Mg2SnS3 (Immm)

The starting structure is that of MgS (Fm-3m), with 1/3 of the Mg replaced by Sn in one ordered arrangement.

The geometry is from PBEsol (our DFT code, 420 eV cutoff) under symmetry constraints. Single-point runs followed with the hybrid HSE06 (VASP). Values from the machine-learned potential SevenNet-l3i5 and r2SCAN (our DFT code) follow a separate relaxation.

Computing times, on virtual CPUs of a shared Intel Xeon (Granite Rapids) server
Method | k-points | One run
PBEsol (our DFT code) | 7×7×7 | 44 s on 1 CPU
r2SCAN (our DFT code) | 7×7×7 | 27 s on 1 CPU
HSE06 (VASP) | 4×4×4 | not given
SevenNet-l3i5 | n/a | under 1 s on 1 CPU
One run is the wall time to compute the 6-atom cell from scratch, at fixed geometry with those k-points, plus any analysis of its bands, orbitals and charges, which differs between methods.

The HSE06 k-mesh misses a band edge, which was reached by a step of 0.13 eV along the PBEsol bands. The formation energy's elemental references include the S8 molecule. In PBEsol, the conduction edge lies off the points of symmetry and was only roughly located, which at times puts the electron mass 10% or more off. In PBEsol, the valence edge lies off the points of symmetry and was only roughly located, which at times puts the hole mass 10% or more off.

Band gap (eV): PBEsol gives 0.87, HSE06 gives 1.42, r2SCAN gives 1.27
Formation energy (eV/atom): PBEsol gives −1.079, SevenNet-l3i5 gives −1.006, r2SCAN gives −1.180
Volume per atom (Å³): PBEsol gives 19.85, SevenNet-l3i5 gives 20.23, r2SCAN gives 20.25
Bulk modulus (GPa): PBEsol gives 70, SevenNet-l3i5 gives 59, r2SCAN gives 69
Harmonic-mean electron mass (m_e): PBEsol gives 0.393
Harmonic-mean hole mass (m_e): PBEsol gives 0.22, r2SCAN gives 0.24

In PBEsol the gap is indirect; the valence edge is mainly S p and Sn s; the conduction edge is mainly Mg s and Sn p.

At 0 K, PBEsol finds no imaginary vibration at the zone centre.

data_Mg2SnS3
_symmetry_space_group_name_H-M 'Immm'
_symmetry_Int_Tables_number 71
_cell_length_a 3.776
_cell_length_b 5.49
_cell_length_c 11.488
_cell_angle_alpha 90
_cell_angle_beta 90
_cell_angle_gamma 90
loop_
_atom_site_label
_atom_site_fract_x
_atom_site_fract_y
_atom_site_fract_z
Mg1 0 0 0.1659
S1 0 0.5 0.1831
S2 0.5 0 0
Sn1 0 0 0.5

Mg has 6 S at 2.56 to 2.75 Å; Sn has 6 S at 2.75 to 2.83 Å.